Relaxed structures: YPtAs

One point defect at a time was put into YPtAs: As-on-Pt antisite; As interstitial. The perfect cell has 36 atoms. Its lattice was held, and the atoms relaxed.

YPtAs (P63/mmc), relaxed in r2SCAN:
{"group": "P6_3/mmc", "cell": {"a": 4.266, "c": 15.385}, "sites": [["As", "4f", "1/3", "2/3", 0.6174], ["Pt", "4f", "1/3", "2/3", 0.1343], ["Y", "2a", 0, 0, 0], ["Y", "2b", 0, 0, 0.25]]}

YPtAs (P63/mmc), relaxed in PBEsol:
{"group": "P6_3/mmc", "cell": {"a": 4.245, "c": 15.116}, "sites": [["As", "4f", "1/3", "2/3", 0.1162], ["Pt", "4f", "1/3", "2/3", 0.6359], ["Y", "2a", 0, 0, 0], ["Y", "2b", 0, 0, 0.25]]}

A neutral As-on-Pt antisite in YPtAs (P63/mmc), 36-atom cell, relaxed in r2SCAN:
{"group": "P31m", "cell": {"a": 7.388, "c": 15.385}, "sites": [["As", "1a", 0, 0, 0.1273], ["As", "1a", 0, 0, 0.6173], ["As", "1a", 0, 0, 0.8775], ["As", "2b", "1/3", "2/3", 0.6186], ["As", "2b", "1/3", "2/3", 0.8813], ["As", "3c", 0, 0.3359, 0.3857], ["As", "3c", 0, 0.359, 0.1132], ["Pt", "1a", 0, 0, 0.3723], ["Pt", "2b", "1/3", "2/3", 0.1466], ["Pt", "2b", "1/3", "2/3", 0.3565], ["Pt", "3c", 0, 0.3331, 0.6319], ["Pt", "3c", 0, 0.3333, 0.8683], ["Y", "3c", 0, 0.6614, 0.5004], ["Y", "3c", 0, 0.6661, 0.7488], ["Y", "3c", 0, 0.6732, 0.9967], ["Y", "3c", 0, 0.6798, 0.255]]}

A neutral As-on-Pt antisite in YPtAs (P63/mmc), 36-atom cell, relaxed in PBEsol:
{"group": "P31m", "cell": {"a": 7.353, "c": 15.116}, "sites": [["As", "1a", 0, 0, 0.1212], ["As", "1a", 0, 0, 0.3846], ["As", "1a", 0, 0, 0.8733], ["As", "2b", "1/3", "2/3", 0.117], ["As", "2b", "1/3", "2/3", 0.3829], ["As", "3c", 0, 0.6437, 0.8866], ["As", "3c", 0, 0.6635, 0.6141], ["Pt", "1a", 0, 0, 0.6268], ["Pt", "2b", "1/3", "2/3", 0.6446], ["Pt", "2b", "1/3", "2/3", 0.8529], ["Pt", "3c", 0, 0.6665, 0.1337], ["Pt", "3c", 0, 0.6667, 0.3658], ["Y", "3c", 0, 0.3172, 0.7458], ["Y", "3c", 0, 0.3269, 0.0029], ["Y", "3c", 0, 0.3336, 0.2511], ["Y", "3c", 0, 0.3385, 0.4996]]}

A neutral As interstitial in YPtAs (P63/mmc), 36-atom cell, relaxed in r2SCAN:
{"group": "Amm2", "cell": {"a": 15.385, "b": 12.797, "c": 7.388}, "sites": [["As", "2a", 0, 0, 0.7058], ["As", "4c", 0.184, 0, 0.6691], ["As", "4c", 0.3752, 0, 0.002], ["As", "8f", 0.128, 0.1654, 0.1665], ["As", "8f", 0.375, 0.167, 0.5014], ["Pt", "4c", 0.1122, 0, 0.981], ["Pt", "4c", 0.3654, 0, 0.6681], ["Pt", "8f", 0.1298, 0.159, 0.5073], ["Pt", "8f", 0.3847, 0.1666, 0.1686], ["Y", "2a", 0, 0, 0.315], ["Y", "2b", 0.5, 0, 0.3539], ["Y", "4c", 0.2519, 0, 0.3029], ["Y", "4d", 0, 0.1973, 0.8589], ["Y", "4e", 0.5, 0.1583, 0.826], ["Y", "8f", 0.2528, 0.1789, 0.8518]]}

A neutral As interstitial in YPtAs (P63/mmc), 36-atom cell, relaxed in PBEsol:
{"group": "Amm2", "cell": {"a": 15.116, "b": 12.735, "c": 7.353}, "sites": [["As", "2a", 0, 0, 0.3017], ["As", "4c", 0.1869, 0, 0.33], ["As", "4c", 0.3726, 0, 0.997], ["As", "8f", 0.128, 0.1653, 0.8331], ["As", "8f", 0.3722, 0.1674, 0.4988], ["Pt", "4c", 0.1089, 0, 0.0221], ["Pt", "4c", 0.3646, 0, 0.3317], ["Pt", "8f", 0.1293, 0.158, 0.4908], ["Pt", "8f", 0.3924, 0.1667, 0.8312], ["Y", "2a", 0, 0, 0.6862], ["Y", "2b", 0.5, 0, 0.6412], ["Y", "4c", 0.2517, 0, 0.7003], ["Y", "4d", 0, 0.1972, 0.1429], ["Y", "4e", 0.5, 0.156, 0.176], ["Y", "8f", 0.2527, 0.1804, 0.1456]]}
